Relaxed structures from a DFT study of Ge on Hf's site in HfZrO4 (Cmmm)

They can include metastable forms and reference structures, such as a clean host or a free molecule. Learned potentials proposed many of the starting structures, and made any amorphous part.

A periodic cell (GeHf23O96Zr24, charge -1, atomic moments summing to 0.9 μB), relaxed in r2SCAN:
144
Lattice="-13.71 0 0 -6.855 -6.8707 9.7154 -6.855 6.8707 9.7154" pbc="T T T"
O -11.646 0.001 0
O -8.938 0 0
Hf -6.855 0 0
O -4.772 0 0
O -2.064 0.001 0.001
Zr -10.317 0 1.603
Zr -3.394 0 1.603
O -15.793 0 3.246
Hf -13.71 0 3.199
O -11.627 0 3.247
O -8.935 0 3.233
Hf -6.855 0 3.241
O -4.775 0 3.233
Zr -10.273 0 4.848
Zr -3.437 0 4.848
Zr -13.71 -3.432 4.855
O -10.28 -2.113 4.856
O -3.43 -2.113 4.856
O -13.71 -1.326 4.857
O -6.855 -1.324 4.86
O -13.71 1.326 4.857
O -6.855 1.323 4.86
O -10.28 2.113 4.856
O -3.43 2.113 4.856
Zr -13.71 3.432 4.855
Hf -17.138 -3.434 6.477
O -15.057 -3.435 6.478
O -12.363 -3.435 6.478
Hf -10.282 -3.434 6.477
O -8.205 -3.432 6.473
O -5.505 -3.432 6.473
O -15.793 0 6.472
Hf -13.71 0 6.462
O -11.627 0 6.472
O -8.937 0 6.479
Hf -6.855 0 6.489
O -4.773 0 6.478
Hf -17.138 3.434 6.477
O -15.057 3.435 6.478
O -12.363 3.435 6.478
Hf -10.282 3.434 6.477
O -8.205 3.432 6.473
O -5.505 3.432 6.473
O -13.71 -5.546 8.096
O -6.856 -5.546 8.102
O -17.137 -4.752 8.095
O -10.282 -4.752 8.095
Zr -6.855 -3.468 8.102
Zr -13.71 -3.435 8.095
O -17.133 -2.111 8.095
O -10.287 -2.111 8.095
O -13.71 -1.322 8.094
O -6.855 -1.322 8.097
Zr -17.135 0 8.093
Zr -10.285 0 8.092
O -13.71 1.322 8.095
O -6.855 1.323 8.097
O -17.133 2.111 8.095
O -10.287 2.111 8.095
Zr -13.71 3.434 8.095
Zr -6.855 3.469 8.102
O -17.138 4.752 8.095
O -10.282 4.752 8.094
O -13.71 5.546 8.096
O -6.856 5.546 8.1
Ge -6.855 -6.868 9.717
O -19.215 -3.428 9.716
Hf -17.14 -3.436 9.716
O -15.056 -3.434 9.715
O -12.364 -3.434 9.716
Hf -10.28 -3.436 9.716
O -8.205 -3.428 9.716
O -18.478 0 9.715
O -15.79 0 9.716
Hf -13.71 0 9.716
O -11.63 0 9.715
O -8.942 0 9.716
Hf -6.855 0.001 9.715
O -19.215 3.428 9.715
Hf -17.14 3.436 9.715
O -15.056 3.434 9.715
O -12.364 3.433 9.716
Hf -10.28 3.436 9.715
O -8.205 3.428 9.715
O -20.564 -5.546 11.33
O -13.71 -5.546 11.335
O -17.138 -4.752 11.337
O -10.282 -4.752 11.337
Zr -20.565 -3.467 11.329
Zr -13.71 -3.435 11.336
O -17.133 -2.111 11.336
O -10.287 -2.111 11.336
O -20.565 -1.323 11.334
O -13.71 -1.323 11.336
Zr -17.135 0 11.339
Zr -10.285 0 11.338
O -20.565 1.323 11.334
O -13.71 1.322 11.336
O -17.133 2.111 11.336
O -10.287 2.111 11.336
Zr -13.71 3.434 11.336
Zr -20.565 3.469 11.329
O -17.138 4.752 11.336
O -10.283 4.752 11.336
O -20.564 5.546 11.33
O -13.71 5.546 11.335
Hf -20.565 0 12.941
O -21.915 -3.432 12.958
O -19.215 -3.432 12.958
Hf -17.138 -3.434 12.954
O -15.057 -3.435 12.953
O -12.363 -3.435 12.953
Hf -10.282 -3.434 12.954
O -22.647 0 12.953
O -18.483 0 12.952
O -15.793 0 12.959
Hf -13.71 0 12.969
O -11.627 0 12.959
O -21.915 3.432 12.958
O -19.215 3.432 12.958
Hf -17.138 3.434 12.954
O -15.057 3.435 12.953
O -12.363 3.435 12.953
Hf -10.282 3.434 12.954
Zr -13.71 -3.432 14.575
O -23.99 -2.113 14.575
O -17.14 -2.113 14.575
O -20.565 -1.324 14.571
O -13.71 -1.326 14.574
Zr -23.983 0 14.583
Zr -17.147 0 14.583
O -20.565 1.324 14.571
O -13.71 1.326 14.574
O -23.99 2.113 14.575
O -17.14 2.113 14.575
Zr -13.71 3.432 14.575
O -22.645 0 16.198
Hf -20.565 0 16.19
O -18.485 0 16.198
O -15.793 0.001 16.184
Hf -13.71 0 16.233
O -11.627 0.001 16.185
Zr -24.026 0 17.828
Zr -17.102 0 17.828

A periodic cell (GeHf11O48Zr12, charge +2), relaxed in HSE06:
72
Lattice="6.855 -6.8707 0 -6.855 -6.8707 0 0 0 -9.7154" pbc="T T T"
O -1.329 -10.327 -9.68
O -2.188 -6.862 -9.708
O 4.831 -6.846 -9.71
O -5.494 -6.322 -9.086
O -0.151 -1.298 -8.265
O 0.371 -12.512 -8.239
Zr 0.051 -10.201 -8.114
O 3.422 -8.959 -8.108
O -3.479 -8.929 -8.134
O 0.01 -8.186 -8.106
Zr 3.404 -6.861 -8.093
O -0.019 -5.55 -8.108
O -3.415 -4.752 -8.087
O 3.412 -4.757 -8.102
Zr -0.016 -3.436 -8.127
Zr -3.383 -6.829 -8.014
O -1.317 -10.384 -6.536
Hf -3.434 -10.289 -6.497
O 1.337 -10.31 -6.478
Hf 3.434 -10.278 -6.476
O -4.779 -6.92 -6.461
O -2.104 -6.855 -6.49
O 2.114 -6.869 -6.48
Hf 0.035 -6.849 -6.47
O 4.798 -6.828 -6.513
O -1.326 -3.399 -6.479
O 1.32 -3.376 -6.502
Hf -0.004 -0.155 -6.464
O 0.019 -12.476 -4.888
Zr -0.01 -10.353 -4.873
O -3.392 -8.963 -4.867
O 3.425 -8.96 -4.851
O 0.008 -8.23 -4.888
Zr -3.486 -6.859 -4.892
Zr 3.485 -6.852 -4.87
O 0.03 -5.565 -4.854
O -3.419 -4.763 -4.865
O 3.406 -4.75 -4.872
Zr -0.004 -3.477 -4.857
O 0.014 -1.346 -4.832
Hf 0.093 -6.954 -3.256
O -2.037 -6.875 -3.316
O -1.335 -10.356 -3.24
O 1.312 -10.376 -3.229
Hf -3.434 -10.295 -3.249
Hf 3.415 -10.295 -3.241
O -4.725 -6.864 -3.209
O 2.139 -6.878 -3.248
O 4.8 -6.875 -3.244
Hf -6.825 -6.84 -3.215
O -1.334 -3.433 -3.235
O 1.329 -3.418 -3.236
Zr -3.206 -6.857 -1.782
Zr -0.024 -10.397 -1.598
O 3.446 -8.968 -1.624
O -3.455 -8.927 -1.604
O -0.044 -8.228 -1.616
Zr 3.45 -6.858 -1.647
O -0.02 -5.581 -1.647
O -3.454 -4.797 -1.612
O 3.437 -4.755 -1.631
Zr 0.003 -3.482 -1.622
O -0.077 -12.533 -1.488
O 0.049 -1.321 -1.49
Ge 6.618 -7.063 -0.108
O 1.337 -10.271 -0.024
Hf 3.43 -10.299 -0.006
Hf 0.013 -6.861 -0.025
O 2.106 -6.862 -0.024
O -1.341 -3.48 -0.028
O 1.33 -3.471 -0.006
Hf 3.425 -3.434 -0.004

A periodic cell (GeHf11O48Zr12), relaxed in HSE06:
72
Lattice="6.855 -6.8707 0 -6.855 -6.8707 0 0 0 -9.7154" pbc="T T T"
O 0.001 -12.473 -8.233
O 0.001 -1.272 -8.234
Zr 0.001 -10.346 -8.116
O -3.437 -8.977 -8.097
O 3.439 -8.978 -8.096
O 0.001 -8.211 -8.101
Zr -3.485 -6.872 -8.107
Zr 3.485 -6.873 -8.106
O 0.001 -5.533 -8.101
O -3.438 -4.767 -8.097
O 3.439 -4.767 -8.097
Zr 0.001 -3.392 -8.116
O -1.328 -10.346 -6.486
O 1.329 -10.345 -6.486
Hf -6.854 -6.87 -6.505
O -4.773 -6.873 -6.468
O -2.106 -6.872 -6.497
Hf 0 -6.87 -6.494
O 2.108 -6.872 -6.497
O 4.775 -6.872 -6.468
Hf -3.427 -3.437 -6.481
O -1.328 -3.398 -6.486
O 1.33 -3.399 -6.486
Hf 3.428 -3.437 -6.481
O 0.001 -12.427 -4.859
Zr 0.001 -10.313 -4.857
O -3.404 -8.979 -4.858
O 3.405 -8.979 -4.858
O 0.001 -8.206 -4.858
Zr -3.402 -6.872 -4.858
Zr 3.404 -6.872 -4.856
O 0.001 -5.538 -4.858
O -3.404 -4.765 -4.858
O 3.406 -4.765 -4.858
Zr 0.001 -3.43 -4.858
O 0.001 -1.316 -4.857
O -1.329 -10.345 -3.23
O 1.33 -10.346 -3.23
O -4.774 -6.872 -3.248
O -2.106 -6.873 -3.22
Hf 0.001 -6.873 -3.223
O 2.107 -6.872 -3.219
O 4.775 -6.872 -3.248
Hf -3.426 -3.437 -3.235
O -1.329 -3.399 -3.231
O 1.33 -3.399 -3.231
Hf 3.428 -3.438 -3.235
Hf 0.001 -0.003 -3.207
Zr 0 -10.347 -1.601
O -3.437 -8.977 -1.62
O 3.439 -8.977 -1.62
O 0.001 -8.212 -1.615
Zr -3.482 -6.872 -1.61
Zr 3.487 -6.872 -1.609
O 0.001 -5.533 -1.615
O -3.437 -4.767 -1.62
O 3.439 -4.768 -1.619
Zr 0 -3.397 -1.601
O 0.001 -12.473 -1.481
O 0.001 -1.272 -1.485
O -1.338 -10.292 0
O 1.339 -10.292 -0.001
Ge -6.854 -6.87 0
O -4.887 -6.872 -0.001
O -2.135 -6.873 0
Hf 0.001 -6.87 0
O 2.136 -6.872 -0.001
O 4.888 -6.872 0
O -1.337 -3.452 0
O 1.339 -3.452 -0.001
Hf -3.427 -3.437 -0.001
Hf 3.428 -3.437 -0.001

A periodic cell (GeHf11O48Zr12, charge -1, net moment 1 μB), relaxed in HSE06:
72
Lattice="6.855 -6.8707 0 -6.855 -6.8707 0 0 0 -9.7154" pbc="T T T"
O 0.002 -12.411 -8.099
Zr 0.001 -10.347 -8.102
O -3.43 -8.981 -8.095
O 3.431 -8.981 -8.095
O 0.001 -8.206 -8.097
Zr -3.469 -6.872 -8.113
Zr 3.468 -6.872 -8.113
O 0.001 -5.538 -8.097
O -3.43 -4.763 -8.095
O 3.431 -4.763 -8.095
Zr 0.001 -3.396 -8.102
O 0.002 -1.333 -8.097
O -1.336 -10.306 -6.476
O 1.338 -10.305 -6.476
O -4.758 -6.872 -6.469
O -2.096 -6.872 -6.484
Hf 0 -6.872 -6.487
O 2.098 -6.872 -6.483
O 4.759 -6.872 -6.47
Hf -3.427 -3.437 -6.478
O -1.336 -3.439 -6.476
O 1.338 -3.439 -6.476
Hf 3.428 -3.437 -6.478
Hf 0 -0.002 -6.51
O 0.001 -12.412 -4.858
Zr 0.001 -10.319 -4.858
O -3.426 -8.979 -4.858
O 3.428 -8.979 -4.858
O 0.001 -8.204 -4.858
Zr -3.41 -6.872 -4.859
Zr 3.412 -6.872 -4.858
O 0.001 -5.54 -4.858
O -3.426 -4.765 -4.858
O 3.428 -4.765 -4.858
Zr 0.001 -3.425 -4.858
O 0.001 -1.332 -4.858
O -1.336 -10.305 -3.24
O 1.338 -10.306 -3.24
O -4.757 -6.872 -3.246
O -2.096 -6.872 -3.233
Hf 0.001 -6.872 -3.229
O 2.098 -6.872 -3.232
O 4.759 -6.872 -3.247
Hf -3.426 -3.437 -3.238
O -1.336 -3.439 -3.241
O 1.338 -3.439 -3.24
Hf 3.428 -3.437 -3.238
Hf 0.001 -0.002 -3.206
O 0 -12.411 -1.617
Zr 0.001 -10.347 -1.614
O -3.43 -8.981 -1.621
O 3.432 -8.981 -1.621
O 0 -8.206 -1.619
Zr -3.467 -6.872 -1.603
Zr 3.471 -6.872 -1.602
O 0 -5.538 -1.619
O -3.43 -4.763 -1.621
O 3.432 -4.763 -1.621
Zr 0.001 -3.397 -1.614
O 0 -1.333 -1.619
O -1.337 -10.301 0
O 1.339 -10.301 -0.001
O -4.773 -6.872 -0.001
O -2.1 -6.872 0
Hf 0.001 -6.872 0
O 2.101 -6.872 -0.001
O 4.774 -6.872 0
Hf -3.426 -3.437 0
O -1.337 -3.444 0
O 1.339 -3.444 -0.001
Hf 3.428 -3.437 0
Ge 0.001 0 0.001

A periodic cell (GeHf11O48Zr12, charge -2), relaxed in HSE06:
72
Lattice="6.855 -6.8707 0 -6.855 -6.8707 0 0 0 -9.7154" pbc="T T T"
Zr 0.01 -10.336 -8.089
O -3.415 -8.984 -8.093
O 3.439 -8.983 -8.094
O 0.013 -8.2 -8.092
Zr -3.432 -6.871 -8.117
Zr 3.454 -6.87 -8.111
O 0.012 -5.548 -8.094
O -3.412 -4.757 -8.094
O 3.435 -4.759 -8.095
Zr 0.01 -3.409 -8.089
O 0.002 -12.335 -7.943
O 0.001 -1.421 -7.915
Hf -3.417 -10.307 -6.476
O -1.336 -10.256 -6.462
O 1.358 -10.261 -6.465
Hf -6.843 -6.871 -6.501
O -4.732 -6.868 -6.472
O -2.073 -6.872 -6.463
Hf 0.01 -6.872 -6.479
O 2.097 -6.871 -6.469
O 4.751 -6.869 -6.47
O -1.337 -3.497 -6.459
O 1.359 -3.492 -6.462
Hf -3.415 -3.437 -6.476
O 0.011 -12.392 -4.858
Zr 0.012 -10.321 -4.859
O -3.446 -8.978 -4.858
O 3.464 -8.978 -4.858
O 0.015 -8.2 -4.858
Zr -3.409 -6.871 -4.859
Zr 3.429 -6.87 -4.859
O 0.015 -5.547 -4.858
O -3.446 -4.764 -4.858
O 3.465 -4.764 -4.858
Zr 0.013 -3.422 -4.858
O 0.011 -1.349 -4.858
O -1.335 -10.257 -3.254
O 1.357 -10.262 -3.25
O -2.073 -6.871 -3.254
O -1.337 -3.495 -3.257
O 1.359 -3.491 -3.253
Hf -3.417 -10.308 -3.241
Hf -6.843 -6.871 -3.218
O -4.731 -6.868 -3.243
Hf 0.01 -6.871 -3.237
O 2.098 -6.871 -3.247
O 4.751 -6.869 -3.247
Hf -3.415 -3.436 -3.241
O -0.001 -12.337 -1.77
O -0.001 -1.418 -1.798
Zr 0.01 -10.335 -1.626
O -3.415 -8.984 -1.623
O 3.439 -8.983 -1.622
O 0.011 -8.2 -1.624
Zr -3.429 -6.871 -1.599
Zr 3.455 -6.871 -1.606
O 0.011 -5.548 -1.622
O -3.411 -4.757 -1.622
O 3.435 -4.758 -1.621
Zr 0.011 -3.409 -1.627
Hf -3.418 -10.306 0
O -1.328 -10.306 0
O 1.349 -10.307 -0.001
O -4.634 -6.863 -0.001
O -2.051 -6.876 0
Hf 0.013 -6.875 0
O 2.08 -6.876 -0.001
O 4.671 -6.862 0
Ge 6.839 -6.862 -0.004
Hf -3.417 -3.436 0
O -1.327 -3.436 -0.001
O 1.348 -3.434 -0.001

A periodic cell (GeHf11O48Zr12, charge +1, net moment 1 μB), relaxed in HSE06:
72
Lattice="6.855 -6.8707 0 -6.855 -6.8707 0 0 0 -9.7154" pbc="T T T"
O -2.136 -6.857 -9.714
O 2.138 -6.857 -9.713
Hf 0.001 -6.813 -9.693
O -1.333 -3.46 -9.711
O 1.335 -3.46 -9.711
Ge 0 -0.107 -9.641
O 0.001 -12.499 -8.235
O 0 -1.3 -8.209
Zr 0.001 -10.367 -8.128
O -3.442 -8.971 -8.105
O 3.443 -8.97 -8.104
O 0.001 -8.221 -8.125
Zr -3.481 -6.865 -8.102
Zr 3.483 -6.866 -8.101
O 0.001 -5.545 -8.075
O -3.448 -4.765 -8.096
O 3.449 -4.766 -8.096
Zr 0.001 -3.426 -8.102
Hf 0.001 -13.713 -6.521
O -1.32 -10.356 -6.49
O 1.322 -10.355 -6.489
Hf -3.424 -10.299 -6.482
Hf 3.426 -10.299 -6.481
O -4.776 -6.87 -6.469
O -2.111 -6.882 -6.5
Hf 0.001 -6.933 -6.495
O 2.112 -6.882 -6.5
O 4.778 -6.87 -6.47
O -1.331 -3.411 -6.483
O 1.333 -3.412 -6.483
Zr 0 -10.341 -4.856
O -3.404 -8.972 -4.855
O 3.406 -8.972 -4.855
Zr -3.404 -6.866 -4.861
Zr 3.406 -6.865 -4.861
O 0.001 -5.553 -4.88
O -3.407 -4.762 -4.859
O 3.409 -4.762 -4.86
Zr 0.001 -3.471 -4.868
O 0.001 -1.342 -4.892
O 0.001 -12.457 -4.841
O 0 -8.218 -4.841
Hf 0 -0.136 -3.292
O -1.323 -10.346 -3.215
O 1.324 -10.345 -3.215
O -4.793 -6.858 -3.233
O -2.106 -6.863 -3.222
O 2.108 -6.863 -3.222
O 4.795 -6.858 -3.234
Hf 0.001 -6.827 -3.249
Hf -3.424 -3.436 -3.236
O -1.324 -3.384 -3.234
O 1.325 -3.383 -3.234
Hf 3.426 -3.437 -3.236
Zr 0.001 -10.149 -1.611
O -3.43 -8.972 -1.618
O 3.433 -8.972 -1.619
O 0.001 -8.152 -1.615
Zr -3.471 -6.87 -1.613
Zr 3.473 -6.87 -1.612
O 0.001 -5.517 -1.62
O -3.429 -4.767 -1.622
O 3.431 -4.767 -1.622
Zr 0.001 -3.4 -1.598
O 0.001 -1.26 -1.468
O 0.001 -12.468 -1.414
O -1.333 -10.299 -0.022
O 1.334 -10.3 -0.022
O -4.93 -6.856 -0.025
O 4.93 -6.855 -0.023
Hf -3.422 -3.44 -0.003
Hf 3.423 -3.44 -0.002

A periodic cell (GeHf11O48Zr12, charge +1, net moment 1 μB), relaxed in HSE06:
72
Lattice="6.855 -6.8707 0 -6.855 -6.8707 0 0 0 -9.7154" pbc="T T T"
O 0.001 -12.479 -8.262
O 0.001 -1.26 -8.262
Zr 0.002 -10.322 -8.115
O -3.437 -8.971 -8.104
O 3.438 -8.97 -8.104
O 0.001 -8.205 -8.103
Zr -3.452 -6.87 -8.091
Zr 3.455 -6.87 -8.092
O 0.001 -5.535 -8.103
O -3.437 -4.768 -8.104
O 3.438 -4.769 -8.104
Zr 0.002 -3.417 -8.117
O -1.328 -10.348 -6.492
O 1.33 -10.347 -6.492
Hf -6.854 -6.869 -6.5
O -4.777 -6.87 -6.481
O -2.106 -6.87 -6.494
Hf 0.001 -6.87 -6.488
O 2.108 -6.87 -6.494
O 4.779 -6.87 -6.481
Hf -3.426 -3.434 -6.482
O -1.327 -3.392 -6.492
O 1.329 -3.393 -6.492
Hf 3.428 -3.435 -6.482
O 0.001 -12.43 -4.862
Zr 0.001 -10.311 -4.862
O -3.404 -8.975 -4.862
O 3.406 -8.975 -4.861
O 0.001 -8.205 -4.862
Zr -3.416 -6.87 -4.861
Zr 3.418 -6.87 -4.862
O 0.001 -5.535 -4.862
O -3.403 -4.765 -4.862
O 3.405 -4.765 -4.861
Zr 0.001 -3.429 -4.861
O 0.001 -1.309 -4.862
Hf -3.426 -10.304 -3.241
O -1.327 -10.347 -3.232
O 1.33 -10.348 -3.232
Hf -6.854 -6.87 -3.224
O -4.777 -6.87 -3.242
O -2.106 -6.87 -3.23
Hf 0.001 -6.87 -3.235
O 2.108 -6.87 -3.23
O 4.779 -6.87 -3.243
Hf -3.426 -3.435 -3.242
O -1.327 -3.393 -3.231
O 1.33 -3.391 -3.231
Zr 0.001 -10.323 -1.608
O -3.436 -8.97 -1.619
O 3.439 -8.971 -1.62
O 0.001 -8.206 -1.62
Zr -3.453 -6.87 -1.632
Zr 3.455 -6.87 -1.633
O 0.001 -5.534 -1.621
O -3.436 -4.769 -1.62
O 3.44 -4.769 -1.62
Zr 0.001 -3.418 -1.607
O 0.002 -12.479 -1.462
O 0.002 -1.26 -1.461
Hf -3.426 -10.305 -0.004
O -1.334 -10.286 -0.003
O 1.336 -10.286 -0.004
Ge -6.853 -6.87 -0.004
O -4.913 -6.87 -0.002
O -2.133 -6.87 -0.004
Hf 0.001 -6.87 -0.005
O 2.136 -6.87 -0.004
O 4.916 -6.87 -0.006
O -1.335 -3.454 -0.004
O 1.337 -3.454 -0.005
Hf -3.426 -3.434 -0.004

A periodic cell (GeHf11O48Zr12, charge +1, net moment 1 μB), relaxed in DD-RSH-CAM:
72
Lattice="6.855 -6.8707 0 -6.855 -6.8707 0 0 0 -9.7154" pbc="T T T"
O 0.027 -12.487 -8.274
O 0.027 -1.253 -8.274
Zr 0.012 -10.341 -8.123
O -3.429 -8.98 -8.096
O 3.455 -8.954 -8.118
O 0.002 -8.201 -8.099
Zr -3.461 -6.87 -8.093
O 0.002 -5.538 -8.099
O -3.429 -4.76 -8.097
O 3.455 -4.786 -8.118
Zr 0.012 -3.399 -8.122
Zr 3.313 -6.87 -8.026
O -1.313 -10.358 -6.496
Hf -3.414 -10.305 -6.483
O 1.336 -10.338 -6.492
O -4.786 -6.87 -6.483
O -2.132 -6.87 -6.483
Hf -0.053 -6.869 -6.484
O 2.085 -6.87 -6.458
O 4.747 -6.87 -6.502
Hf 6.842 -6.87 -6.522
Hf -3.414 -3.435 -6.484
O -1.314 -3.382 -6.496
O 1.336 -3.402 -6.491
O -0.014 -12.433 -4.862
Zr 0.009 -10.315 -4.862
O -3.405 -8.985 -4.862
O 3.42 -8.972 -4.862
O -0.024 -8.202 -4.862
Zr -3.457 -6.87 -4.862
Zr 3.473 -6.87 -4.861
O -0.024 -5.537 -4.862
O -3.405 -4.755 -4.862
O 3.421 -4.767 -4.862
Zr 0.009 -3.425 -4.862
O -0.014 -1.306 -4.862
O 2.085 -6.87 -3.266
O -1.314 -10.357 -3.228
Hf -3.414 -10.305 -3.24
O 1.336 -10.338 -3.232
O -4.785 -6.87 -3.24
O -2.132 -6.87 -3.24
Hf -0.053 -6.87 -3.24
O 4.748 -6.87 -3.221
Hf 6.843 -6.87 -3.201
Hf -3.414 -3.435 -3.24
O -1.314 -3.382 -3.228
O 1.336 -3.402 -3.232
Zr 3.313 -6.87 -1.698
Zr 0.011 -10.341 -1.601
O -3.429 -8.98 -1.627
O 3.455 -8.954 -1.605
O 0.002 -8.201 -1.624
Zr -3.461 -6.87 -1.63
O 0.002 -5.538 -1.624
O -3.429 -4.76 -1.627
O 3.455 -4.785 -1.605
Zr 0.011 -3.399 -1.601
O 0.026 -12.486 -1.45
O 0.026 -1.253 -1.45
Hf -3.421 -10.291 -0.004
O -1.325 -10.289 -0.004
O 1.344 -10.281 -0.004
Ge -6.678 -6.87 -0.004
O -4.829 -6.87 -0.004
O -2.139 -6.87 -0.004
Hf -0.035 -6.87 -0.004
O 2.118 -6.87 -0.004
O 4.94 -6.87 -0.004
O -1.325 -3.45 -0.004
O 1.344 -3.458 -0.004
Hf -3.421 -3.448 -0.004

A periodic cell (GeHf11O48Zr12), relaxed in DD-RSH-CAM:
72
Lattice="6.855 -6.8707 0 -6.855 -6.8707 0 0 0 -9.7154" pbc="T T T"
O 0.001 -12.478 -8.239
O 0.001 -1.266 -8.24
Zr 0.001 -10.346 -8.119
O -3.44 -8.98 -8.097
O 3.441 -8.98 -8.097
O 0.001 -8.208 -8.101
Zr -3.486 -6.872 -8.107
Zr 3.486 -6.873 -8.106
O 0.001 -5.537 -8.101
O -3.44 -4.765 -8.097
O 3.441 -4.765 -8.097
Zr 0.001 -3.392 -8.118
O -1.322 -10.346 -6.487
O 1.324 -10.345 -6.487
O -4.77 -6.872 -6.47
O -2.112 -6.872 -6.495
Hf 0 -6.87 -6.493
O 2.114 -6.872 -6.495
O 4.772 -6.872 -6.47
Hf -3.427 -3.437 -6.481
O -1.323 -3.399 -6.487
O 1.325 -3.4 -6.487
Hf 3.428 -3.437 -6.481
Hf 0.001 0 -6.508
O 0.001 -12.431 -4.86
Zr 0.001 -10.314 -4.857
O -3.405 -8.982 -4.858
O 3.407 -8.982 -4.858
O 0.001 -8.204 -4.858
Zr -3.406 -6.872 -4.858
Zr 3.408 -6.872 -4.856
O 0.001 -5.54 -4.858
O -3.406 -4.763 -4.858
O 3.407 -4.762 -4.858
Zr 0.001 -3.428 -4.858
O 0.001 -1.313 -4.857
O -1.323 -10.345 -3.229
O 1.325 -10.346 -3.229
O -4.771 -6.872 -3.246
O -2.112 -6.873 -3.221
Hf 0.001 -6.873 -3.223
O 2.113 -6.872 -3.221
O 4.772 -6.872 -3.247
Hf -3.426 -3.437 -3.235
O -1.323 -3.4 -3.229
O 1.325 -3.399 -3.229
Hf 3.428 -3.438 -3.234
Hf 0 -0.003 -3.204
Zr 0.001 -10.347 -1.598
O -3.44 -8.979 -1.619
O 3.441 -8.98 -1.619
O 0.001 -8.209 -1.615
Zr -3.484 -6.872 -1.61
Zr 3.488 -6.872 -1.609
O 0.001 -5.536 -1.616
O -3.439 -4.765 -1.619
O 3.441 -4.765 -1.619
Zr 0 -3.397 -1.598
O 0.001 -12.478 -1.475
O 0.001 -1.267 -1.479
O -1.334 -10.291 0
O 1.335 -10.291 -0.001
Ge -6.854 -6.87 0
O -4.886 -6.872 -0.001
O -2.142 -6.873 0
Hf 0.001 -6.87 0
O 2.143 -6.872 -0.001
O 4.887 -6.872 0
O -1.333 -3.453 -0.001
O 1.335 -3.453 -0.001
Hf -3.427 -3.437 -0.001
Hf 3.428 -3.437 -0.001

A periodic cell (GeHf11O48Zr12, charge -1, net moment 1 μB), relaxed in DD-RSH-CAM:
72
Lattice="6.855 -6.8707 0 -6.855 -6.8707 0 0 0 -9.7154" pbc="T T T"
O 0.002 -12.414 -8.1
Zr 0.001 -10.349 -8.103
O -3.431 -8.983 -8.095
O 3.432 -8.983 -8.095
O 0.001 -8.204 -8.097
Zr -3.468 -6.872 -8.113
Zr 3.467 -6.872 -8.113
O 0.001 -5.541 -8.096
O -3.431 -4.761 -8.095
O 3.432 -4.761 -8.095
Zr 0.001 -3.395 -8.103
O 0.002 -1.331 -8.098
O -1.332 -10.306 -6.476
O 1.334 -10.306 -6.476
O -4.752 -6.872 -6.471
O -2.1 -6.872 -6.482
Hf 0.001 -6.872 -6.487
O 2.102 -6.872 -6.482
O 4.754 -6.872 -6.472
Hf -3.427 -3.437 -6.478
O -1.332 -3.438 -6.476
O 1.334 -3.439 -6.476
Hf 3.428 -3.437 -6.478
Hf 0 -0.002 -6.513
O 0.001 -12.416 -4.858
Zr 0.001 -10.321 -4.858
O -3.425 -8.981 -4.858
O 3.427 -8.981 -4.858
O 0.001 -8.203 -4.858
Zr -3.413 -6.872 -4.859
Zr 3.414 -6.872 -4.858
O 0.001 -5.542 -4.858
O -3.425 -4.763 -4.858
O 3.427 -4.763 -4.858
Zr 0.001 -3.423 -4.858
O 0.001 -1.328 -4.858
O -1.332 -10.306 -3.24
O 1.333 -10.306 -3.24
O -4.752 -6.872 -3.244
O -2.101 -6.872 -3.234
Hf 0.001 -6.872 -3.229
O 2.102 -6.872 -3.234
O 4.754 -6.872 -3.245
Hf -3.426 -3.437 -3.238
O -1.332 -3.439 -3.241
O 1.333 -3.439 -3.24
Hf 3.428 -3.437 -3.238
Hf 0.001 -0.002 -3.203
O 0 -12.414 -1.617
Zr 0.001 -10.349 -1.613
O -3.43 -8.984 -1.621
O 3.432 -8.983 -1.621
O 0 -8.203 -1.62
Zr -3.466 -6.872 -1.602
Zr 3.47 -6.872 -1.602
O 0 -5.541 -1.619
O -3.43 -4.761 -1.621
O 3.432 -4.761 -1.621
Zr 0.001 -3.395 -1.613
O 0 -1.331 -1.619
O -1.333 -10.3 0
O 1.335 -10.3 -0.001
O -4.764 -6.872 -0.001
O -2.103 -6.872 0
Hf 0.001 -6.872 0
O 2.105 -6.872 -0.001
O 4.766 -6.872 0
Hf -3.426 -3.437 0
O -1.333 -3.444 0
O 1.335 -3.444 -0.001
Hf 3.428 -3.437 0
Ge 0.001 0 0.001
